Relaxed structures: Cd6ZnS2Se5

In Cd6ZnS2Se5, every Cd atom was replaced by Be, Mg, Hg or Pb. Each began in the structure of Cd6ZnS2Se5, and the atoms and the lattice relaxed within its symmetry.

Cd6ZnS2Se5 (R3m), relaxed in PBE0 (our DFT code):
{"group": "R3m", "cell": {"a": 4.238, "c": 73.003}, "sites": [["Cd", "3a", 0, 0, 0.0003], ["Cd", "3a", 0, 0, 0.2841], ["Cd", "3a", 0, 0, 0.429], ["Cd", "3a", 0, 0, 0.5717], ["Cd", "3a", 0, 0, 0.7165], ["Cd", "3a", 0, 0, 0.8554], ["S", "3a", 0, 0, 0.2493], ["S", "3a", 0, 0, 0.3941], ["Se", "3a", 0, 0, 0.1087], ["Se", "3a", 0, 0, 0.5353], ["Se", "3a", 0, 0, 0.6802], ["Se", "3a", 0, 0, 0.819], ["Se", "3a", 0, 0, 0.964], ["Zn", "3a", 0, 0, 0.1425]]}

Cd6ZnS2Se5 (R3m), relaxed in LDA (CP2K):
{"group": "R3m", "cell": {"a": 4.17, "c": 71.866}, "sites": [["Cd", "3a", 0, 0, 0.1449], ["Cd", "3a", 0, 0, 0.2834], ["Cd", "3a", 0, 0, 0.4285], ["Cd", "3a", 0, 0, 0.5709], ["Cd", "3a", 0, 0, 0.7159], ["Cd", "3a", 0, 0, 0.9997], ["S", "3a", 0, 0, 0.6058], ["S", "3a", 0, 0, 0.7508], ["Se", "3a", 0, 0, 0.036], ["Se", "3a", 0, 0, 0.1812], ["Se", "3a", 0, 0, 0.3198], ["Se", "3a", 0, 0, 0.4648], ["Se", "3a", 0, 0, 0.891], ["Zn", "3a", 0, 0, 0.8573]]}

Be6ZnS2Se5 (R3m), relaxed in PBEsol (our DFT code):
{"group": "R3m", "cell": {"a": 3.618, "c": 62.323}, "sites": [["Be", "3a", 0, 0, 0.0006], ["Be", "3a", 0, 0, 0.1395], ["Be", "3a", 0, 0, 0.2863], ["Be", "3a", 0, 0, 0.4252], ["Be", "3a", 0, 0, 0.576], ["Be", "3a", 0, 0, 0.7149], ["S", "3a", 0, 0, 0.6095], ["S", "3a", 0, 0, 0.7485], ["Se", "3a", 0, 0, 0.0361], ["Se", "3a", 0, 0, 0.1748], ["Se", "3a", 0, 0, 0.3219], ["Se", "3a", 0, 0, 0.4609], ["Se", "3a", 0, 0, 0.8972], ["Zn", "3a", 0, 0, 0.8586]]}

Be6ZnS2Se5 (R3m), relaxed in PBE0 (our DFT code):
{"group": "R3m", "cell": {"a": 3.634, "c": 62.633}, "sites": [["Be", "3a", 0, 0, 0.0006], ["Be", "3a", 0, 0, 0.1393], ["Be", "3a", 0, 0, 0.2864], ["Be", "3a", 0, 0, 0.4252], ["Be", "3a", 0, 0, 0.5762], ["Be", "3a", 0, 0, 0.7149], ["S", "3a", 0, 0, 0.6096], ["S", "3a", 0, 0, 0.7483], ["Se", "3a", 0, 0, 0.0361], ["Se", "3a", 0, 0, 0.1746], ["Se", "3a", 0, 0, 0.322], ["Se", "3a", 0, 0, 0.4608], ["Se", "3a", 0, 0, 0.8974], ["Zn", "3a", 0, 0, 0.8586]]}

Be6ZnS2Se5 (R3m), relaxed in HSE06 (our DFT code):
{"group": "R3m", "cell": {"a": 3.634, "c": 62.642}, "sites": [["Be", "3a", 0, 0, 0.2851], ["Be", "3a", 0, 0, 0.4238], ["Be", "3a", 0, 0, 0.5748], ["Be", "3a", 0, 0, 0.7135], ["Be", "3a", 0, 0, 0.8607], ["Be", "3a", 0, 0, 0.9994], ["S", "3a", 0, 0, 0.2517], ["S", "3a", 0, 0, 0.3904], ["Se", "3a", 0, 0, 0.1026], ["Se", "3a", 0, 0, 0.5393], ["Se", "3a", 0, 0, 0.678], ["Se", "3a", 0, 0, 0.8254], ["Se", "3a", 0, 0, 0.9639], ["Zn", "3a", 0, 0, 0.1414]]}

Mg6ZnS2Se5 (R3m), relaxed in PBEsol (our DFT code):
{"group": "R3m", "cell": {"a": 4.104, "c": 70.631}, "sites": [["Mg", "3a", 0, 0, 0.1438], ["Mg", "3a", 0, 0, 0.2837], ["Mg", "3a", 0, 0, 0.4277], ["Mg", "3a", 0, 0, 0.5718], ["Mg", "3a", 0, 0, 0.7159], ["Mg", "3a", 0, 0, 0.9997], ["S", "3a", 0, 0, 0.6064], ["S", "3a", 0, 0, 0.7505], ["Se", "3a", 0, 0, 0.0361], ["Se", "3a", 0, 0, 0.1803], ["Se", "3a", 0, 0, 0.32], ["Se", "3a", 0, 0, 0.4641], ["Se", "3a", 0, 0, 0.8923], ["Zn", "3a", 0, 0, 0.8577]]}

Mg6ZnS2Se5 (R3m), relaxed in PBE0 (our DFT code):
{"group": "R3m", "cell": {"a": 4.12, "c": 70.829}, "sites": [["Mg", "3a", 0, 0, 0.0002], ["Mg", "3a", 0, 0, 0.2842], ["Mg", "3a", 0, 0, 0.428], ["Mg", "3a", 0, 0, 0.5724], ["Mg", "3a", 0, 0, 0.7162], ["Mg", "3a", 0, 0, 0.8565], ["S", "3a", 0, 0, 0.2496], ["S", "3a", 0, 0, 0.3934], ["Se", "3a", 0, 0, 0.1074], ["Se", "3a", 0, 0, 0.536], ["Se", "3a", 0, 0, 0.6798], ["Se", "3a", 0, 0, 0.82], ["Se", "3a", 0, 0, 0.9639], ["Zn", "3a", 0, 0, 0.1422]]}

Mg6ZnS2Se5 (R3m), relaxed in HSE06 (our DFT code):
{"group": "R3m", "cell": {"a": 4.122, "c": 70.847}, "sites": [["Mg", "3a", 0, 0, 0.0002], ["Mg", "3a", 0, 0, 0.2842], ["Mg", "3a", 0, 0, 0.428], ["Mg", "3a", 0, 0, 0.5724], ["Mg", "3a", 0, 0, 0.7162], ["Mg", "3a", 0, 0, 0.8565], ["S", "3a", 0, 0, 0.2496], ["S", "3a", 0, 0, 0.3934], ["Se", "3a", 0, 0, 0.1074], ["Se", "3a", 0, 0, 0.5361], ["Se", "3a", 0, 0, 0.6798], ["Se", "3a", 0, 0, 0.82], ["Se", "3a", 0, 0, 0.9639], ["Zn", "3a", 0, 0, 0.1422]]}

Hg6ZnS2Se5 (R3m), relaxed in PBEsol (our DFT code):
{"group": "R3m", "cell": {"a": 4.228, "c": 72.87}, "sites": [["Hg", "3a", 0, 0, 0.1452], ["Hg", "3a", 0, 0, 0.2831], ["Hg", "3a", 0, 0, 0.4285], ["Hg", "3a", 0, 0, 0.5709], ["Hg", "3a", 0, 0, 0.7162], ["Hg", "3a", 0, 0, 0.9997], ["S", "3a", 0, 0, 0.6056], ["S", "3a", 0, 0, 0.7509], ["Se", "3a", 0, 0, 0.0359], ["Se", "3a", 0, 0, 0.1815], ["Se", "3a", 0, 0, 0.3195], ["Se", "3a", 0, 0, 0.4649], ["Se", "3a", 0, 0, 0.8908], ["Zn", "3a", 0, 0, 0.8573]]}

Hg6ZnS2Se5 (R3m), relaxed in PBE0 (our DFT code):
{"group": "R3m", "cell": {"a": 4.26, "c": 73.349}, "sites": [["Hg", "3a", 0, 0, 0.0002], ["Hg", "3a", 0, 0, 0.284], ["Hg", "3a", 0, 0, 0.4291], ["Hg", "3a", 0, 0, 0.5715], ["Hg", "3a", 0, 0, 0.7166], ["Hg", "3a", 0, 0, 0.855], ["S", "3a", 0, 0, 0.2492], ["S", "3a", 0, 0, 0.3944], ["Se", "3a", 0, 0, 0.109], ["Se", "3a", 0, 0, 0.5352], ["Se", "3a", 0, 0, 0.6803], ["Se", "3a", 0, 0, 0.8187], ["Se", "3a", 0, 0, 0.9641], ["Zn", "3a", 0, 0, 0.1426]]}

Hg6ZnS2Se5 (R3m), relaxed in HSE06 (our DFT code):
{"group": "R3m", "cell": {"a": 4.264, "c": 73.381}, "sites": [["Hg", "3a", 0, 0, 0.0002], ["Hg", "3a", 0, 0, 0.284], ["Hg", "3a", 0, 0, 0.4291], ["Hg", "3a", 0, 0, 0.5715], ["Hg", "3a", 0, 0, 0.7166], ["Hg", "3a", 0, 0, 0.855], ["S", "3a", 0, 0, 0.2492], ["S", "3a", 0, 0, 0.3943], ["Se", "3a", 0, 0, 0.109], ["Se", "3a", 0, 0, 0.5352], ["Se", "3a", 0, 0, 0.6803], ["Se", "3a", 0, 0, 0.8187], ["Se", "3a", 0, 0, 0.9641], ["Zn", "3a", 0, 0, 0.1426]]}

Pb6ZnS2Se5 (R3m), unstable to distortion according to a learned potential, relaxed in PBEsol (our DFT code):
{"group": "R3m", "cell": {"a": 4.096, "c": 95.826}, "sites": [["Pb", "3a", 0, 0, 0.2826], ["Pb", "3a", 0, 0, 0.4321], ["Pb", "3a", 0, 0, 0.5678], ["Pb", "3a", 0, 0, 0.7173], ["Pb", "3a", 0, 0, 0.8505], ["Pb", "3a", 0, 0, 0], ["S", "3a", 0, 0, 0.2488], ["S", "3a", 0, 0, 0.3982], ["Se", "3a", 0, 0, 0.1148], ["Se", "3a", 0, 0, 0.5334], ["Se", "3a", 0, 0, 0.6828], ["Se", "3a", 0, 0, 0.8148], ["Se", "3a", 0, 0, 0.9654], ["Zn", "3a", 0, 0, 0.1417]]}

Pb6ZnS2Se5 (R3m), unstable to distortion according to a learned potential, relaxed in PBE0 (our DFT code):
{"group": "R3m", "cell": {"a": 4.116, "c": 100.488}, "sites": [["Pb", "3a", 0, 0, 0.0005], ["Pb", "3a", 0, 0, 0.2831], ["Pb", "3a", 0, 0, 0.4329], ["Pb", "3a", 0, 0, 0.5681], ["Pb", "3a", 0, 0, 0.7178], ["Pb", "3a", 0, 0, 0.8508], ["S", "3a", 0, 0, 0.2482], ["S", "3a", 0, 0, 0.3979], ["Se", "3a", 0, 0, 0.1146], ["Se", "3a", 0, 0, 0.5327], ["Se", "3a", 0, 0, 0.6824], ["Se", "3a", 0, 0, 0.8141], ["Se", "3a", 0, 0, 0.965], ["Zn", "3a", 0, 0, 0.1417]]}

Pb6ZnS2Se5 (R3m), unstable to distortion according to a learned potential, relaxed in HSE06 (our DFT code):
{"group": "R3m", "cell": {"a": 4.127, "c": 99.941}, "sites": [["Pb", "3a", 0, 0, 0.0005], ["Pb", "3a", 0, 0, 0.2831], ["Pb", "3a", 0, 0, 0.4328], ["Pb", "3a", 0, 0, 0.5681], ["Pb", "3a", 0, 0, 0.7178], ["Pb", "3a", 0, 0, 0.8508], ["S", "3a", 0, 0, 0.2482], ["S", "3a", 0, 0, 0.3979], ["Se", "3a", 0, 0, 0.1146], ["Se", "3a", 0, 0, 0.5328], ["Se", "3a", 0, 0, 0.6824], ["Se", "3a", 0, 0, 0.8142], ["Se", "3a", 0, 0, 0.965], ["Zn", "3a", 0, 0, 0.1417]]}

Pb6ZnS2Se5 (R3m), unstable to distortion according to a learned potential, relaxed in LDA (CP2K):
{"group": "R3m", "cell": {"a": 3.983, "c": 96.472}, "sites": [["Pb", "3a", 0, 0, 0.0001], ["Pb", "3a", 0, 0, 0.2826], ["Pb", "3a", 0, 0, 0.4321], ["Pb", "3a", 0, 0, 0.5677], ["Pb", "3a", 0, 0, 0.7173], ["Pb", "3a", 0, 0, 0.8506], ["S", "3a", 0, 0, 0.2488], ["S", "3a", 0, 0, 0.3984], ["Se", "3a", 0, 0, 0.1148], ["Se", "3a", 0, 0, 0.5333], ["Se", "3a", 0, 0, 0.6828], ["Se", "3a", 0, 0, 0.8148], ["Se", "3a", 0, 0, 0.9654], ["Zn", "3a", 0, 0, 0.1414]]}

Hg6ZnS2Se5 (R3m), held on the lattice of Cd6ZnS2Se5, relaxed in r2SCAN (our DFT code):
{"group": "R3m", "cell": {"a": 4.232, "c": 72.955}, "sites": [["Hg", "3a", 0, 0, 0.1454], ["Hg", "3a", 0, 0, 0.2831], ["Hg", "3a", 0, 0, 0.4286], ["Hg", "3a", 0, 0, 0.5708], ["Hg", "3a", 0, 0, 0.7162], ["Hg", "3a", 0, 0, 0.9998], ["S", "3a", 0, 0, 0.6055], ["S", "3a", 0, 0, 0.7509], ["Se", "3a", 0, 0, 0.0358], ["Se", "3a", 0, 0, 0.1816], ["Se", "3a", 0, 0, 0.3195], ["Se", "3a", 0, 0, 0.4649], ["Se", "3a", 0, 0, 0.8906], ["Zn", "3a", 0, 0, 0.8573]]}

Hg6ZnS2Se5 (R3m), held on the lattice of Cd6ZnS2Se5, relaxed in PBEsol (our DFT code):
{"group": "R3m", "cell": {"a": 4.197, "c": 72.317}, "sites": [["Hg", "3a", 0, 0, 0.1453], ["Hg", "3a", 0, 0, 0.2831], ["Hg", "3a", 0, 0, 0.4285], ["Hg", "3a", 0, 0, 0.5709], ["Hg", "3a", 0, 0, 0.7162], ["Hg", "3a", 0, 0, 0.9998], ["S", "3a", 0, 0, 0.6056], ["S", "3a", 0, 0, 0.7509], ["Se", "3a", 0, 0, 0.0359], ["Se", "3a", 0, 0, 0.1816], ["Se", "3a", 0, 0, 0.3195], ["Se", "3a", 0, 0, 0.4649], ["Se", "3a", 0, 0, 0.8907], ["Zn", "3a", 0, 0, 0.8572]]}

Hg6ZnS2Se5 (R3m), held on the lattice of Cd6ZnS2Se5, relaxed in PBE0 (our DFT code):
{"group": "R3m", "cell": {"a": 4.238, "c": 73.002}, "sites": [["Hg", "3a", 0, 0, 0.0002], ["Hg", "3a", 0, 0, 0.284], ["Hg", "3a", 0, 0, 0.4291], ["Hg", "3a", 0, 0, 0.5715], ["Hg", "3a", 0, 0, 0.7166], ["Hg", "3a", 0, 0, 0.8549], ["S", "3a", 0, 0, 0.2492], ["S", "3a", 0, 0, 0.3944], ["Se", "3a", 0, 0, 0.1091], ["Se", "3a", 0, 0, 0.5352], ["Se", "3a", 0, 0, 0.6803], ["Se", "3a", 0, 0, 0.8187], ["Se", "3a", 0, 0, 0.9641], ["Zn", "3a", 0, 0, 0.1427]]}

Hg6ZnS2Se5 (R3m), held on the lattice of Cd6ZnS2Se5, relaxed in HSE06 (our DFT code):
{"group": "R3m", "cell": {"a": 4.243, "c": 73.058}, "sites": [["Hg", "3a", 0, 0, 0.0002], ["Hg", "3a", 0, 0, 0.284], ["Hg", "3a", 0, 0, 0.4291], ["Hg", "3a", 0, 0, 0.5715], ["Hg", "3a", 0, 0, 0.7166], ["Hg", "3a", 0, 0, 0.855], ["S", "3a", 0, 0, 0.2492], ["S", "3a", 0, 0, 0.3944], ["Se", "3a", 0, 0, 0.1091], ["Se", "3a", 0, 0, 0.5352], ["Se", "3a", 0, 0, 0.6803], ["Se", "3a", 0, 0, 0.8187], ["Se", "3a", 0, 0, 0.9641], ["Zn", "3a", 0, 0, 0.1427]]}
